Relaxed structures: Mg2GaGe

One point defect at a time was put into Mg2GaGe: Ge vacancy; Ga interstitial. The perfect cell has 32 atoms. Its lattice was held, and the atoms relaxed.

Mg2GaGe (P21/m), relaxed in PBEsol:
{"group": "P2_1/m", "cell": {"a": 5.262, "b": 3.972, "c": 7.772, "beta": 104.36}, "sites": [["Ga", "2e", 0.379, 0.25, 0.7065], ["Ge", "2e", 0.1342, 0.75, 0.792], ["Mg", "2e", 0.1978, 0.75, 0.4288], ["Mg", "2e", 0.2947, 0.25, 0.0693]]}

A neutral Ge vacancy in Mg2GaGe (P21/m), 32-atom cell, relaxed in r2SCAN:
31
Lattice="3.3537 0 7.587 -5.2261 7.9641 0.0013 -5.2261 -7.9641 0.0013" pbc="T T T"
Mg -3.801 -2.994 0.511
Mg -9.027 1.003 0.513
Mg -3.801 1.013 0.494
Mg -3.801 4.961 0.494
Ge -6.305 -2.965 1.59
Ge -6.294 1.007 1.558
Ge -1.079 0.974 1.589
Ge -6.294 4.966 1.558
Ga -2.506 -4.978 2.216
Ga -7.725 -0.994 2.214
Ga -2.499 -0.997 2.213
Ga -2.52 2.987 2.174
Mg -4.971 -4.978 3.327
Mg -4.96 -1.023 3.321
Mg 0.266 -0.968 3.32
Mg -4.995 2.987 3.253
Mg -2.07 1.081 4.34
Mg -2.07 4.892 4.34
Mg -2.174 -2.998 4.354
Mg -7.4 1.007 4.356
Ga -4.731 -3.158 5.432
Ga -4.545 1.035 5.374
Ga 0.495 1.167 5.43
Ga -4.545 4.938 5.374
Ge -0.802 -4.978 6.009
Ge -5.978 -1.018 5.992
Ge -0.752 -0.973 5.991
Mg -3.345 -4.978 7.024
Mg -3.29 -1.071 7.011
Mg 1.936 -0.921 7.009
Mg -3.208 2.987 7.036

A neutral Ge vacancy in Mg2GaGe (P21/m), 32-atom cell, relaxed in PBEsol:
31
Lattice="3.356 0 7.5193 -5.2617 7.944 0.0155 -5.2617 -7.944 0.0155" pbc="T T T"
Mg -3.831 -2.984 0.522
Mg -9.093 0.998 0.538
Mg -3.844 1.031 0.506
Mg -3.844 4.927 0.506
Ge -6.359 -2.957 1.589
Ge -6.347 0.994 1.558
Ge -1.097 0.971 1.574
Ge -6.347 4.964 1.558
Ga -2.525 -4.965 2.207
Ga -7.797 -0.994 2.235
Ga -2.536 -0.992 2.22
Ga -2.555 2.979 2.183
Mg -5.016 -4.965 3.25
Mg -5.046 2.979 3.233
Mg -5.009 -1.034 3.301
Mg 0.253 -0.952 3.285
Mg -2.212 -2.992 4.34
Mg -2.099 1.09 4.327
Mg -2.099 4.868 4.327
Mg -7.474 1.006 4.355
Ga -4.585 1.019 5.338
Ga -4.585 4.939 5.338
Ga -4.784 -3.209 5.404
Ga 0.478 1.223 5.389
Ge -0.77 -0.954 5.948
Ge -0.805 -4.965 5.967
Ge -6.032 -1.032 5.963
Mg 1.936 -0.906 6.939
Mg -3.338 -4.965 7.01
Mg -3.325 -1.08 6.954
Mg -3.185 2.979 6.967

A neutral Ga interstitial in Mg2GaGe (P21/m), 32-atom cell, relaxed in r2SCAN:
33
Lattice="3.3537 0 7.587 -5.2261 7.9641 0.0013 -5.2261 -7.9641 0.0013" pbc="T T T"
Mg -3.777 4.978 0.313
Mg -3.837 -2.987 0.535
Mg -9.052 1.021 0.533
Mg -3.826 0.97 0.532
Ge -6.358 0.94 1.511
Ge -1.131 1.051 1.51
Ge -6.331 4.978 1.498
Ge -6.29 -2.987 1.592
Ga -2.516 -4.991 2.211
Ga -7.822 -1.056 2.235
Ga -2.516 -0.983 2.211
Ga -2.596 3.047 2.234
Ga -4.23 4.978 2.961
Mg -4.991 -5.008 3.235
Mg -4.991 -0.965 3.235
Mg 0.194 -0.462 3.283
Mg -5.032 2.453 3.285
Mg -1.957 -2.987 4.261
Mg -7.38 0.92 4.327
Mg -2.154 1.071 4.325
Mg -1.934 4.978 4.436
Ga -4.46 -2.987 5.284
Ga -4.549 0.947 5.461
Ga 0.677 1.044 5.459
Ga -4.52 4.978 5.464
Ge -0.771 -4.996 6.008
Ge -5.987 -1.005 6.011
Ge -0.771 -0.977 6.008
Ge -0.761 2.996 6.009
Mg -3.248 -4.932 7.084
Mg -3.248 -1.041 7.084
Mg 1.965 -0.969 7.075
Mg -3.261 2.96 7.076

A neutral Ga interstitial in Mg2GaGe (P21/m), 32-atom cell, relaxed in PBEsol:
33
Lattice="3.356 0 7.5193 -5.2617 7.944 0.0155 -5.2617 -7.944 0.0155" pbc="T T T"
Mg -3.817 4.965 0.312
Mg -3.879 0.97 0.544
Mg -3.883 -2.979 0.563
Mg -9.141 1.016 0.56
Ge -6.429 0.922 1.5
Ge -1.168 1.064 1.484
Ge -6.381 4.965 1.501
Ge -6.355 -2.979 1.603
Ga -2.547 -4.977 2.215
Ga -7.904 -1.052 2.243
Ga -2.547 -0.981 2.215
Ga -2.642 3.038 2.227
Ga -4.274 4.965 2.962
Mg -5.04 -5.007 3.2
Mg -5.04 -0.951 3.2
Mg 0.177 -0.457 3.243
Mg -5.085 2.443 3.259
Mg -1.955 -2.979 4.253
Mg -7.439 0.918 4.328
Mg -2.178 1.068 4.312
Mg -1.962 4.965 4.419
Ga -4.491 -2.979 5.214
Ga -4.575 0.94 5.436
Ga 0.687 1.046 5.42
Ga -4.541 4.965 5.461
Ge -0.776 -4.986 5.971
Ge -6.033 -1 5.977
Ge -0.776 -0.972 5.971
Ge -0.771 2.986 5.961
Mg -3.269 -4.895 7.022
Mg -3.269 -1.063 7.022
Mg 1.983 -0.959 7.016
Mg -3.279 2.945 7.032
